Orthorhombic TaNiPt from first principles

TaNiPt was derived from TaPt2 (Cmcm) by making a 1 + 1 superlattice of Pt and Ni (001) planes.

Method
VASP relaxed the cell in r2SCAN, with PBE PAW potentials (Ni, Ta_pv, Pt), a 450 eV cutoff, Gaussian smearing of 0.1 eV. That geometry also served for MS2 (VASP). A copy was also relaxed with PBEsol (VASP) and the machine-learned potential SevenNet-l3i5.

Computing times, on virtual CPUs of a shared Intel Xeon server
Method | k-points | One run
r2SCAN (VASP) | 8×10×10 | not given
r2SCAN (GPAW) | 8×10×10 | 5 min on 8 CPUs
PBEsol (VASP) | 8×10×10 | not given
MS2 (VASP) | 8×10×10 | not given
SevenNet-l3i5 | n/a | under 1 s on 1 CPU
PBEsol+DMFT (w2dynamics) | 8×8×8 | not given
One run is the wall time to compute the 6-atom cell from scratch, at fixed geometry with those k-points, plus any analysis of its bands, orbitals and charges, which differs between methods. DMFT's k-points and times are for primitive cells, which can have fewer atoms, and one run covers its bands and all the iterations of its loop.

The properties listed below are for a state with no moment on Ni. The density of states is a broadened average over interpolated bands, and can be 20% or more from the value at the Fermi level itself.

Properties
Property | r2SCAN | PBEsol | SevenNet-l3i5 | MS2
Formation energy (eV/atom) | −0.531 | −0.520 | −0.552 | n/a
Volume per atom (Å³) | 14.77 | 14.52 | 14.95 | n/a
Bulk modulus (GPa) | n/a | n/a | 198 | n/a
Density of states within 0.4 eV of E_F (states/eV per atom) | 0.40 | 0.50 | n/a | 0.46

It has no band gap in r2SCAN. Dynamical mean-field theory (PBEsol+DMFT in w2dynamics; U = 8.5 eV and J = 0.93 eV on Ni d) describes the paramagnet at 600 K. Such results depend on U and J. The paramagnet is a Fermi liquid. It has a mass enhancement of 1.1 and no large unscreened d moment.

Stability
At 0 K, SevenNet-l3i5 finds no imaginary vibration in a supercell of 48 atoms.

Structure
{"space_group": "Amm2 (No. 38)", "abc_angstrom": [4.554, 8.251, 4.716], "angles": [90, 90, 90], "sites": [["Ta", "2b", 0.5, 0, 0.2605], ["Ta", "2a", 0, 0, 0.7297], ["Ni", "4e", 0.5, 0.3426, 0.2879], ["Pt", "4d", 0, 0.168, 0.217]]}